Relaxed structures: Li2SbNbO6

One point defect at a time was put into Li2SbNbO6: Li vacancy; Nb-on-Sb antisite. The perfect cell has 40 atoms. Its lattice was held, and the atoms relaxed.

A neutral Li vacancy in Li2SbNbO6 (R-3), 40-atom cell, spin-polarized, relaxed in PBEsol (Quantum ESPRESSO):
{"group": "R3", "cell": {"a": 10.303, "c": 13.752}, "sites": [["Li", "3a", 0, 0, 0.2168], ["Li", "9b", 0.0016, 0.4998, 0.2186], ["Li", "9b", 0.0023, 0.5005, 0.7785], ["Nb", "3a", 0, 0, 0.5019], ["Nb", "9b", 0.0073, 0.5041, 0.4995], ["O", "9b", 0.0018, 0.313, 0.2472], ["O", "9b", 0.0026, 0.815, 0.2458], ["O", "9b", 0.018, 0.8506, 0.918], ["O", "9b", 0.0214, 0.1679, 0.4201], ["O", "9b", 0.0241, 0.6724, 0.4209], ["O", "9b", 0.1368, 0.4683, 0.4192], ["O", "9b", 0.1632, 0.0213, 0.0868], ["O", "9b", 0.17, 0.1473, 0.5809], ["Sb", "3a", 0, 0, 0.9988], ["Sb", "9b", 0.0029, 0.5019, 0.9988]]}

A neutral Nb-on-Sb antisite in Li2SbNbO6 (R-3), 40-atom cell, relaxed in PBEsol (Quantum ESPRESSO):
{"group": "R-3", "cell": {"a": 10.303, "c": 13.752}, "sites": [["Li", "6c", 0, 0, 0.2183], ["Li", "18f", 0.0008, 0.5003, 0.7785], ["Nb", "3a", 0, 0, 0], ["Nb", "3b", 0, 0, 0.5], ["Nb", "9d", 0, 0.5, 0.5], ["O", "18f", 0.0018, 0.3138, 0.2483], ["O", "18f", 0.0036, 0.8147, 0.2457], ["O", "18f", 0.0218, 0.8576, 0.9144], ["O", "18f", 0.022, 0.1693, 0.4197], ["Sb", "9e", 0, 0.5, 0]]}
